Crystal record: Li2Sc2TeSe3 (R3m)

This crystal was built from LiInTe2 (R3m; itself made from ZnTe by substitution) by replacing In by Sc, then replacing 75% of the Te by Se in an ordered pattern. Its cell repeats the parent's along one axis only, so it is a superlattice, whose gap and energy can be far from those of a well-mixed alloy.

Method
Structure relaxed by PBEsol in the program VASP. Relaxed separately: the machine-learned potential PET-OMat-S+D3(BJ).

Computing times, on virtual CPUs of a shared server
Method | k-points | One run
PBEsol (VASP) | 5×5×5 | 2.2 min on 1 CPU
PET-OMat-S+D3(BJ) | n/a | under 1 s on 1 CPU
One run is the wall time to compute the 8-atom cell from scratch, at fixed geometry with those k-points, plus any analysis of its bands, orbitals and charges, which differs between methods.

Spin-orbit coupling is left out of the properties listed below, though the crystal holds Te. In PBEsol, the conduction edge lies off the points of symmetry and was only roughly located, which at times puts the electron mass 10% or more off.

Properties
Property | PBEsol | PET-OMat-S+D3(BJ)
Band gap (eV) | 0.67 | n/a
Formation energy (eV/atom) | −1.196 | −1.218
Volume per atom (Å³) | 27.19 | 26.68
Harmonic-mean electron mass (m_e) | 1.817 | n/a
Harmonic-mean hole mass (m_e) | 0.81 | n/a

In PBEsol the gap is indirect; the valence edge is mainly Te p and Sc d; the conduction edge is mainly Sc d. Local-orbital revPBE in the program SIESTA disagrees on the volume per atom, giving 29.68 Å³.

Stability
At 0 K, PET-OMat-S+D3(BJ) finds a vibration that is very soft or unstable.

Structure
The crystal is trigonal (R3m). Its primitive cell in POSCAR format:
Li2Sc2TeSe3
1.0
2.166 3.7516 0
4.332 0 0
-2.166 1.2505 -13.3866
Li Sc Se Te
2 2 3 1
Direct
0.6312 0.7376 0.1063
0.124 0.752 0.6281
0.8776 0.2449 0.3673
0.3711 0.2577 0.8866
0.5645 0.8709 0.3064
0.0585 0.883 0.8244
0.3109 0.3781 0.0672
0.8121 0.3758 0.5637